Computed properties of VW3S4Se4 (Imm2)

This crystal was modelled from TaW3S4Se4 (Imm2; itself made from WS2 by substitution) by replacing Ta by V.

How was it computed?
The geometry is from r2SCAN+D3(BJ) (500 eV cutoff) under symmetry constraints. Values from the hybrid HSE06+D3(BJ) and rVV10 follow a separate relaxation.

Computing times, on virtual CPUs of a shared AMD EPYC server
Method | k-points | One run
r2SCAN+D3(BJ) | 9×9×9 | 2.7 min on 2 CPUs
rVV10 | 9×9×9 | 98 s on 2 CPUs
r2SCAN+SOC | 9×9×9 | 2.3 min on 8 CPUs
HSE06+D3(BJ) | 9×9×9 | 2 min on 16 CPUs
PBEsol+DMFT (w2dynamics) | 10×10×10 | not given
One run is the wall time to compute the 12-atom cell from scratch, at fixed geometry with those k-points, plus any analysis of its bands, orbitals and charges, which differs between methods. DMFT's k-points and times are for primitive cells, which can have fewer atoms, and one run covers its bands and all the iterations of its loop.

The formation energy's elemental references include the S8 molecule. HSE06+D3(BJ): In tests on layered crystals, this functional made a layer's own lattice about 1% too small, and put the layers about 3% too close. HSE06+D3(BJ) tends to make a metal's bands too wide and its moments too large, so a GGA is often nearer to measurement. The density of states is a broadened average over interpolated bands, and can be 20% or more from the value at the Fermi level itself.

Where are the atoms?
The crystal is orthorhombic, Imm2 (No. 44), with a = 3.235 Å, b = 25.258 Å, c = 5.600 Å. Its sites are S 4d (0, 0.1901, 0.338), 4d (0, 0.4394, 0.658); Se 4d (0, 0.3175, 0.338), 4d (0, 0.0628, 0.666); V 2b (0, 1/2, 0.341); W 4d (0, 0.2499, 0.671), 2a (0, 0, 0.316).

What does the calculation predict?
Property | r2SCAN+D3(BJ) | HSE06+D3(BJ) | rVV10
Formation energy (eV/atom) | −0.831 | −0.838 | −0.704
Volume per atom (Å³) | 19.07 | 17.66 | 19.86
Density of states within 0.4 eV of E_F (states/eV per atom) | 0.27 | 0.18 | 0.33

It has no band gap in r2SCAN+D3(BJ), and the states at the Fermi level are mainly V d and W d. It has none in HSE06+D3(BJ) either. Dynamical mean-field theory (PBEsol+DMFT in w2dynamics; U = 4.9 eV and J = 0.64 eV on V d; a static U of 3 eV on S p and 3 eV on Se p) describes the paramagnet at 600 K. Such results depend on U and J, and some true Mott insulators stay metals. The paramagnet is a Fermi liquid. It has a mass enhancement of 1.2 and no large unscreened d moment.